Computed properties of Co2IrSi2 (P3m1)

This crystal was modelled from Pt2NiSi2 (P3m1; itself made from Pt2Si3 by substitution) by replacing Pt by Pd, then replacing Pd by Co, then replacing Ni by Ir.

How was it computed?
We optimised the atoms and lattice with plane-wave PBEsol in VASP, keeping the symmetry. We then ran r2SCAN (Quantum ESPRESSO) on the result. For comparison we relaxed it with the machine-learned potential PET-OMat-S.

Computing times, on virtual CPUs of a shared Intel Xeon server
Method | k-points | One run
PBEsol (VASP) | 10×10×3 | not given
r2SCAN (Quantum ESPRESSO) | 10×10×3 | 11 min on 16 CPUs
PET-OMat-S | n/a | under 1 s on 1 CPU
PBEsol+DMFT (w2dynamics) | 12×12×4 | not given
One run is the wall time to compute the 10-atom cell from scratch, at fixed geometry with those k-points, plus any analysis of its bands, orbitals and charges, which differs between methods. DMFT's k-points and times are for primitive cells, which can have fewer atoms, and one run covers its bands and all the iterations of its loop.

A machine-learned potential finds that this structure, once disturbed, distorts and gains at least 136 meV per atom. The spins were started parallel, and another order may lie lower.

Where are the atoms?
The crystal is trigonal (P3m1). Its primitive cell in POSCAR format:
Co2IrSi2
1.0
3.6158 0 0
-1.8079 3.1314 0
0 0 11.5812
Si Ir Co
4 2 4
Direct
0.6667 0.3333 0.5615
0 0 0.0625
0.6667 0.3333 0.9378
0.3333 0.6667 0.7599
0 0 0.4473
0.3333 0.6667 0.233
0.6667 0.3333 0.3432
0 0 0.8614
0 0 0.6582
0.6667 0.3333 0.1352

What is known of its stability?
At 0 K, PET-OMat-S finds it unstable, with imaginary vibration in a supercell of 40 atoms (down to 51i cm⁻¹).

What does the calculation predict?
Formation energy (eV/atom): PBEsol gives −0.154, PET-OMat-S gives −0.112
Spin moment per atom (μB): PBEsol gives 0.18, r2SCAN gives 0.46
Volume per atom (Å³): PBEsol gives 13.11, PET-OMat-S gives 13.55
Bulk modulus (GPa): PET-OMat-S gives 172

It has no band gap in PBEsol, and the states at the Fermi level are mainly Co d and Ir d. Dynamical mean-field theory (PBEsol+DMFT in w2dynamics; U = 7.3 eV and J = 0.88 eV on Co d) describes the paramagnet at 600 K. Such results depend on U and J. The paramagnet is a Fermi liquid. It has a mass enhancement of 1.4 and no large unscreened d moment.